MgCdZn2 (Cmmm)

This crystal was built from MgAgZn2 (Cmmm) by replacing Ag by Cd.

How was it computed?
Our DFT code relaxed the cell in r2SCAN, with our DFT code's soft PAW datasets, plane waves to 500 eV, Gaussian smearing of 0.1 eV. A copy was also relaxed with PBEsol (our DFT code).

Computing times, on virtual CPUs of a shared AMD EPYC server
Method | k-points | One run
r2SCAN (our DFT code) | 8×8×12 | 46 s on 1 CPU
PBEsol (our DFT code) | 8×8×12 | 29 s on 1 CPU
r2SCAN+D4 (our DFT code) | 8×8×12 | 25 s on 1 CPU
HSE06 (our DFT code) | 7×7×10 | 40 s on 4 CPUs
One run is the wall time to compute the 4-atom cell from scratch, at fixed geometry with those k-points, plus any analysis of its bands, orbitals and charges, which differs between methods.

A machine-learned potential finds that this structure, once disturbed, distorts and gains at least 25 meV per atom. The plasma energy is the unscreened one, from the bands' slopes on the Fermi surface, which was sampled on a fine grid of its own, and not on the k-mesh. It is not the plasmon's energy, which is shifted by transitions between bands. Among metals that have been measured, Drude fits to optical data mostly come within 10% of such values for simple and noble metals. They are up to about 40% lower for transition metals and their compounds, and lower still for strongly correlated ones. The mean over directions is a root mean square. The product ρλ of resistivity and mean free path follows from the Fermi surface alone, which was sampled on a fine grid of its own, and not on the k-mesh. It assumes one mean free path λ for all electrons, and gives neither ρ nor λ by itself. The smaller it is, the less resistivity a thin film's or wire's surfaces add. As a guide to real films it is rough: among metals that have been measured, fits to resistivity against thickness match it for some, and are larger for most, at times tenfold. The mean over directions is a harmonic one.

Where are the atoms?
The crystal is orthorhombic (Cmmm). Its primitive cell in POSCAR format:
MgCdZn2
1.0
2.8898 -4.0438 0
2.8898 4.0438 0
0 0 3.0515
Mg Zn Cd
1 2 1
Direct
0 0 0
0 0.5 0.5
0.5 0 0.5
0.5 0.5 0

What does the calculation predict?
Method | Formation energy (eV/atom) | Volume per atom (Å³) | Drude plasma energy (mean over directions), in eV | Resistivity times mean free path, ρλ (mean over directions), in 10⁻¹⁶ Ω m²
r2SCAN | 0.036 | 17.83 | 9.65 | 7.52
PBEsol | 0.024 | 17.56 | 9.58 | 7.35

It has no band gap in r2SCAN. It has none in HSE06 either. BEEF-vdW in the program VASP disagrees on the volume per atom, giving 19.42 Å³.

What is known of its stability?
At 0 K, PBEsol finds a vibration that is very soft or unstable. In r2SCAN it is unstable against its elements.